Relaxed structures: PTaC2

Films of PTaC2 with (11-20) faces were cut to different thicknesses. Each has the bulk's composition, and bare surfaces. Indices refer to the conventional cell of the ordered crystal (R3m). The in-plane lattice was held at the bulk's, and all atoms relaxed.

PTaC2 (R3m), relaxed in PBEsol:
{"group": "R3m", "cell": {"a": 3.039, "c": 17.293}, "sites": [["C", "3a", 0, 0, 0.0194], ["C", "3a", 0, 0, 0.4909], ["P", "3a", 0, 0, 0.1197], ["Ta", "3a", 0, 0, 0.6201]]}

The (11-20) surface of PTaC2 (R3m), 6.1 Å film, relaxed in PBEsol (doubtful: the cells may differ in a second way, such as a distortion that only some of them made, so their differences needn't come from the stated change):
16
Lattice="6.0255 -0.0074 0 -1.5269 5.038 0 0 0 17.5514" pbc="T T F"
P 3.222 1.861 6.441
C 5.013 2.372 6.546
Ta -0.5 4.318 6.499
C 2.907 0.089 6.885
C 4.222 4.987 7.908
C 2.524 2.597 7.991
P 2.534 4.431 8.047
Ta 0.323 1.983 8.065
P 3.297 1.912 9.504
Ta -0.44 4.502 9.486
C 3.287 0.078 9.56
C 4.985 2.468 9.644
C 2.144 2.608 10.666
C 4.249 4.891 11.005
Ta 0.263 1.799 11.053
P 2.458 4.38 11.111

The (11-20) surface of PTaC2 (R3m), 9.1 Å film, relaxed in PBEsol (doubtful: the cells may differ in a second way, such as a distortion that only some of them made, so their differences needn't come from the stated change):
24
Lattice="6.0255 -0.0074 0 -1.5269 5.038 0 0 0 20.5856" pbc="T T F"
C 4.646 2.466 6.406
Ta -0.584 4.346 6.4
P 2.947 1.725 6.631
C 1.282 4.967 7.053
Ta 0.224 2.03 7.715
C 4.202 5.011 7.889
P 2.582 4.373 8.122
C 2.487 2.559 8.202
Ta -0.333 4.54 9.376
P 3.524 1.925 9.538
C 5.224 2.465 9.541
C 3.4 0.066 9.618
C 2.637 2.585 10.968
P 2.76 4.444 11.048
C 4.461 4.984 11.045
Ta 0.431 2.021 11.21
C 3.25 0.04 12.384
P 3.345 1.854 12.463
C 4.966 2.492 12.696
Ta -0.539 4.549 12.871
C 2.045 2.448 13.533
P 2.184 4.244 13.955
Ta 0.18 1.827 14.186
C 3.882 4.985 14.179

The (11-20) surface of PTaC2 (R3m), 12.1 Å film, relaxed in PBEsol (doubtful: the cells may differ in a second way, such as a distortion that only some of them made, so their differences needn't come from the stated change):
32
Lattice="6.0255 -0.0074 0 -1.5269 5.038 0 0 0 23.6199" pbc="T T F"
Ta -0.713 4.293 6.4
C 4.453 2.433 6.45
P 2.774 1.684 6.744
C 1.136 4.921 7.172
Ta 0.112 1.986 7.661
C 4.087 4.986 7.849
P 2.494 4.369 8.191
C 2.373 2.548 8.339
Ta -0.287 4.516 9.28
C 5.157 2.469 9.471
P 3.494 1.931 9.625
C 3.387 0.085 9.714
Ta 0.483 2.007 10.987
C 4.507 4.987 10.992
C 2.683 2.619 11.096
P 2.82 4.48 11.097
C 3.447 0.1 12.524
P 3.583 1.961 12.523
C 5.27 2.468 12.627
Ta -0.281 4.526 12.632
C 2.624 2.604 13.906
P 2.731 4.45 13.995
C 4.394 4.988 14.148
Ta 0.476 1.997 14.34
C 3.137 0.029 15.281
P 3.257 1.85 15.429
C 4.85 2.467 15.771
Ta -0.651 4.505 15.958
C 1.899 2.402 16.448
P 2.011 4.203 16.876
Ta 0.05 1.774 17.22
C 3.689 4.952 17.169

The (11-20) surface of PTaC2 (R3m), 15.2 Å film, relaxed in PBEsol (doubtful: the cells may differ in a second way, such as a distortion that only some of them made, so their differences needn't come from the stated change):
40
Lattice="6.0255 -0.0074 0 -1.5269 5.038 0 0 0 26.6541" pbc="T T F"
Ta -0.813 4.272 6.421
C 4.271 2.414 6.479
P 2.615 1.666 6.847
C 1.022 4.903 7.248
Ta -0.062 1.923 7.601
C 3.978 4.927 7.885
P 2.38 4.355 8.272
C 2.224 2.527 8.473
Ta -0.36 4.457 9.249
C 5.087 2.439 9.441
P 3.446 1.924 9.692
C 3.319 0.085 9.808
Ta 0.548 2.017 10.867
C 4.473 5.009 10.945
C 2.701 2.635 11.192
P 2.819 4.492 11.155
C -0.702 2.467 12.525
Ta -0.238 4.518 12.491
C 3.489 0.118 12.615
P 3.622 1.975 12.606
C 2.726 2.637 14.039
P 2.859 4.494 14.048
C -1.465 4.986 14.129
Ta 0.526 1.999 14.163
C 3.464 0.116 15.462
P 3.582 1.973 15.499
C 5.237 2.49 15.709
Ta -0.215 4.536 15.787
C 2.556 2.604 16.846
P 2.683 4.443 16.962
C 4.324 4.957 17.213
Ta 0.403 1.938 17.405
C 2.988 0.009 18.181
P 3.143 1.836 18.382
C 4.742 2.408 18.77
Ta -0.825 4.442 19.053
C 1.785 2.384 19.406
P 1.851 4.185 19.808
Ta -0.049 1.753 20.233
C 3.508 4.933 20.175
